Relaxed structures: CuAlO2

A uniaxial stress strained CuAlO2 along [1-100]. Positive strain is tensile. The atoms and the rest of the lattice relaxed, so that the only stress is the imposed one.

CuAlO2 (R-3m), +1% uniaxial strain along [1-100], relaxed in HSE06 (VASP):
{"group": "C2/m", "cell": {"a": 4.989, "b": 2.845, "c": 5.883, "beta": 106.37}, "sites": [["Al", "2d", 0, 0.5, 0.5], ["Cu", "2a", 0, 0, 0], ["O", "4i", 0.1101, 0, 0.3303]]}

CuAlO2 (R-3m), +1% uniaxial strain along [1-100], relaxed in PBEsol (Quantum ESPRESSO):
{"group": "C2/m", "cell": {"a": 4.986, "b": 2.844, "c": 5.875, "beta": 106.39}, "sites": [["Al", "2d", 0, 0.5, 0.5], ["Cu", "2a", 0, 0, 0], ["O", "4i", 0.1099, 0, 0.329]]}

CuAlO2 (R-3m), +1% uniaxial strain along [1-100], relaxed in r2SCAN (VASP):
{"group": "C2/m", "cell": {"a": 4.973, "b": 2.837, "c": 5.888, "beta": 106.31}, "sites": [["Al", "2d", 0, 0.5, 0.5], ["Cu", "2a", 0, 0, 0], ["O", "4i", 0.1102, 0, 0.3302]]}

CuAlO2 (R-3m), +2% uniaxial strain along [1-100], relaxed in HSE06 (VASP):
{"group": "C2/m", "cell": {"a": 5.038, "b": 2.839, "c": 5.88, "beta": 106.5}, "sites": [["Al", "2d", 0, 0.5, 0.5], ["Cu", "2a", 0, 0, 0], ["O", "4i", 0.11, 0, 0.3306]]}

CuAlO2 (R-3m), +2% uniaxial strain along [1-100], relaxed in PBEsol (Quantum ESPRESSO):
{"group": "C2/m", "cell": {"a": 5.035, "b": 2.839, "c": 5.871, "beta": 106.52}, "sites": [["Al", "2d", 0, 0.5, 0.5], ["Cu", "2a", 0, 0, 0], ["O", "4i", 0.1101, 0, 0.3293]]}

CuAlO2 (R-3m), +2% uniaxial strain along [1-100], relaxed in r2SCAN (VASP):
{"group": "C2/m", "cell": {"a": 5.023, "b": 2.831, "c": 5.885, "beta": 106.44}, "sites": [["Al", "2d", 0, 0.5, 0.5], ["Cu", "2a", 0, 0, 0], ["O", "4i", 0.1102, 0, 0.3305]]}

CuAlO2 (R-3m), +3% uniaxial strain along [1-100], relaxed in HSE06 (VASP) (doubtful: the result may have an error that comes from the set-up or the analysis):
{"group": "C2/m", "cell": {"a": 5.088, "b": 2.839, "c": 5.882, "beta": 106.61}, "sites": [["Al", "2d", 0, 0.5, 0.5], ["Cu", "2a", 0, 0, 0], ["O", "4i", 0.1099, 0, 0.3309]]}

CuAlO2 (R-3m), +3% uniaxial strain along [1-100], relaxed in PBEsol (Quantum ESPRESSO):
{"group": "C2/m", "cell": {"a": 5.085, "b": 2.834, "c": 5.867, "beta": 106.64}, "sites": [["Al", "2d", 0, 0.5, 0.5], ["Cu", "2a", 0, 0, 0], ["O", "4i", 0.1101, 0, 0.3297]]}

CuAlO2 (R-3m), +3% uniaxial strain along [1-100], relaxed in r2SCAN (VASP):
{"group": "C2/m", "cell": {"a": 5.072, "b": 2.826, "c": 5.882, "beta": 106.57}, "sites": [["Al", "2d", 0, 0.5, 0.5], ["Cu", "2a", 0, 0, 0], ["O", "4i", 0.1101, 0, 0.3308]]}

CuAlO2 (R-3m), +3% uniaxial strain along [1-100], other dimensions held, relaxed in HSE06 (VASP):
{"group": "C2/m", "cell": {"a": 5.088, "b": 2.852, "c": 5.901, "beta": 106.7}, "sites": [["Al", "2d", 0, 0.5, 0.5], ["Cu", "2a", 0, 0, 0], ["O", "4i", 0.1095, 0, 0.3311]]}

CuAlO2 (R-3m), +3% uniaxial strain along [1-100], other dimensions held, relaxed in PBEsol (Quantum ESPRESSO):
{"group": "C2/m", "cell": {"a": 5.085, "b": 2.85, "c": 5.892, "beta": 106.72}, "sites": [["Al", "2d", 0, 0.5, 0.5], ["Cu", "2a", 0, 0, 0], ["O", "4i", 0.1097, 0, 0.3298]]}

CuAlO2 (R-3m), +3% uniaxial strain along [1-100], other dimensions held, relaxed in r2SCAN (VASP):
{"group": "C2/m", "cell": {"a": 5.072, "b": 2.843, "c": 5.905, "beta": 106.64}, "sites": [["Al", "2d", 0, 0.5, 0.5], ["Cu", "2a", 0, 0, 0], ["O", "4i", 0.1098, 0, 0.3309]]}
